Relaxed structures: RuNi3Si8

In RuNi3Si8, every Ru atom was replaced by Co, Pd or Ir. Each began in the structure of RuNi3Si8, and the atoms and the lattice relaxed within its symmetry.

PdNi3Si8 (Cmmm), relaxed in PBE (VASP):
{"group": "Cmmm", "cell": {"a": 7.782, "b": 11.282, "c": 3.879}, "sites": [["Ni", "2c", 0, 0.5, 0.5], ["Ni", "4e", 0.25, 0.25, 0], ["Pd", "2d", 0, 0, 0.5], ["Si", "4i", 0, 0.1354, 0], ["Si", "4i", 0, 0.3759, 0], ["Si", "8q", 0.2416, 0.371, 0.5]]}

IrNi3Si8 (Cmmm), relaxed in PBE (VASP):
{"group": "Cmmm", "cell": {"a": 7.828, "b": 10.953, "c": 3.915}, "sites": [["Ir", "2d", 0, 0, 0.5], ["Ni", "2c", 0, 0.5, 0.5], ["Ni", "4e", 0.25, 0.25, 0], ["Si", "4i", 0, 0.132, 0], ["Si", "4i", 0, 0.3745, 0], ["Si", "8q", 0.2445, 0.3716, 0.5]]}
